Relaxed structures: GeSi3O8

In GeSi3O8, a fraction x of the Si atoms was replaced by Sn. Every composition used one cell of 12 atoms with 3 of these sites, and the atoms and the lattice relaxed.

GeSnSi2O8 (Pmmm), relaxed in PBE (VASP):
{"group": "Pmmm", "cell": {"a": 2.886, "b": 6.297, "c": 6.374}, "sites": [["Ge", "1g", 0, 0.5, 0.5], ["O", "2m", 0, 0.2794, 0], ["O", "2n", 0, 0.1826, 0.5], ["O", "2s", 0.5, 0, 0.1909], ["O", "2t", 0.5, 0.5, 0.3161], ["Si", "1a", 0, 0, 0], ["Si", "1d", 0.5, 0, 0.5], ["Sn", "1f", 0.5, 0.5, 0]]}
